Relaxed structures: KTaO3

The crystal structure of KTaO3 was changed from Pnma to R3c, Cmcm or P4/mbm. The composition was held, and the atoms and the lattice relaxed within each structure's symmetry.

KTaO3 (Pnma), unstable to distortion according to a learned potential, relaxed in LDA (SIESTA):
{"group": "Pnma", "cell": {"a": 5.124, "b": 12.083, "c": 4.643}, "sites": [["K", "4b", 0, 0, 0.5], ["O", "4c", 0.1632, 0.75, 0.7136], ["O", "8d", 0.2266, 0.6462, 0.2206], ["Ta", "4c", 0.0347, 0.25, 0.9336]]}

KTaO3 (Cmcm), unstable to distortion according to a learned potential, relaxed in r2SCAN (VASP):
{"group": "Cmcm", "cell": {"a": 7.726, "b": 8.992, "c": 5.768}, "sites": [["K", "4b", 0, 0.5, 0], ["O", "4c", 0, 0.2611, 0.75], ["O", "8e", 0.1624, 0, 0], ["Ta", "4c", 0, 0.0628, 0.75]]}

KTaO3 (Cmcm), unstable to distortion according to a learned potential, relaxed in LDA (SIESTA):
{"group": "Cmcm", "cell": {"a": 7.545, "b": 8.776, "c": 5.691}, "sites": [["K", "4b", 0, 0.5, 0], ["O", "4c", 0, 0.2653, 0.75], ["O", "8e", 0.1651, 0, 0], ["Ta", "4c", 0, 0.0631, 0.75]]}
